Relaxed structures: ZrRuN2

Shear strain was applied to ZrRuN2 between [0001] and [1-100]. The strain is the decrease of the right angle between them, in hundredths of a radian. Only the atoms relaxed in the strained cells.

ZrRuN2 (R-3m), relaxed in PBEsol (VASP):
{"group": "R-3m", "cell": {"a": 3.288, "c": 13.267}, "sites": [["N", "6c", 0, 0, 0.2574], ["Ru", "3a", 0, 0, 0], ["Zr", "3b", 0, 0, 0.5]]}

ZrRuN2 (R-3m), relaxed in WC (Quantum ESPRESSO):
{"group": "R-3m", "cell": {"a": 3.294, "c": 13.307}, "sites": [["N", "6c", 0, 0, 0.2571], ["Ru", "3a", 0, 0, 0], ["Zr", "3b", 0, 0, 0.5]]}

ZrRuN2 (R-3m), relaxed in BLYP (SIESTA):
{"group": "R-3m", "cell": {"a": 3.365, "c": 13.777}, "sites": [["N", "6c", 0, 0, 0.2547], ["Ru", "3a", 0, 0, 0], ["Zr", "3b", 0, 0, 0.5]]}

ZrRuN2 (R-3m), +1.2% shear strain between [0001] and [1-100], relaxed in PBEsol (VASP):
{"group": "C2/m", "cell": {"a": 5.696, "b": 3.288, "c": 4.792, "beta": 112.65}, "sites": [["N", "4i", 0.2425, 0.5, 0.2279], ["Ru", "2a", 0, 0, 0], ["Zr", "2d", 0, 0.5, 0.5]]}

ZrRuN2 (R-3m), +1.2% shear strain between [0001] and [1-100], relaxed in r2SCAN (VASP):
{"group": "C2/m", "cell": {"a": 5.729, "b": 3.307, "c": 4.862, "beta": 112.44}, "sites": [["N", "4i", 0.2448, 0.5, 0.2344], ["Ru", "2a", 0, 0, 0], ["Zr", "2d", 0, 0.5, 0.5]]}

ZrRuN2 (R-3m), +1.2% shear strain between [0001] and [1-100], relaxed in BLYP (SIESTA):
{"group": "C2/m", "cell": {"a": 5.828, "b": 3.365, "c": 4.965, "beta": 112.34}, "sites": [["N", "4i", 0.2453, 0.5, 0.236], ["Ru", "2a", 0, 0, 0], ["Zr", "2d", 0, 0.5, 0.5]]}

ZrRuN2 (R-3m), +2.4% shear strain between [0001] and [1-100], relaxed in PBEsol (VASP):
{"group": "C2/m", "cell": {"a": 5.696, "b": 3.288, "c": 4.771, "beta": 112.07}, "sites": [["N", "4i", 0.2423, 0.5, 0.2278], ["Ru", "2a", 0, 0, 0], ["Zr", "2d", 0, 0.5, 0.5]]}

ZrRuN2 (R-3m), +2.4% shear strain between [0001] and [1-100], relaxed in r2SCAN (VASP):
{"group": "C2/m", "cell": {"a": 5.729, "b": 3.307, "c": 4.841, "beta": 111.85}, "sites": [["N", "4i", 0.2447, 0.5, 0.2344], ["Ru", "2a", 0, 0, 0], ["Zr", "2d", 0, 0.5, 0.5]]}

ZrRuN2 (R-3m), +2.4% shear strain between [0001] and [1-100], relaxed in BLYP (SIESTA):
{"group": "C2/m", "cell": {"a": 5.828, "b": 3.365, "c": 4.944, "beta": 111.76}, "sites": [["N", "4i", 0.2453, 0.5, 0.2359], ["Ru", "2a", 0, 0, 0], ["Zr", "2d", 0, 0.5, 0.5]]}

ZrRuN2 (R-3m), +3.6% shear strain between [0001] and [1-100], relaxed in PBEsol (VASP):
{"group": "C2/m", "cell": {"a": 5.697, "b": 3.288, "c": 4.75, "beta": 111.48}, "sites": [["N", "4i", 0.2422, 0.5, 0.2278], ["Ru", "2a", 0, 0, 0], ["Zr", "2d", 0, 0.5, 0.5]]}

ZrRuN2 (R-3m), +3.6% shear strain between [0001] and [1-100], relaxed in WC (Quantum ESPRESSO):
{"group": "C2/m", "cell": {"a": 5.706, "b": 3.294, "c": 4.763, "beta": 111.46}, "sites": [["N", "4i", 0.2425, 0.5, 0.2286], ["Ru", "2a", 0, 0, 0], ["Zr", "2d", 0, 0.5, 0.5]]}

ZrRuN2 (R-3m), +3.6% shear strain between [0001] and [1-100], relaxed in r2SCAN (VASP):
{"group": "C2/m", "cell": {"a": 5.729, "b": 3.307, "c": 4.82, "beta": 111.26}, "sites": [["N", "4i", 0.2446, 0.5, 0.2343], ["Ru", "2a", 0, 0, 0], ["Zr", "2d", 0, 0.5, 0.5]]}

ZrRuN2 (R-3m), +3.6% shear strain between [0001] and [1-100], relaxed in BLYP (SIESTA):
{"group": "C2/m", "cell": {"a": 5.829, "b": 3.365, "c": 4.923, "beta": 111.17}, "sites": [["N", "4i", 0.2452, 0.5, 0.2359], ["Ru", "2a", 0, 0, 0], ["Zr", "2d", 0, 0.5, 0.5]]}
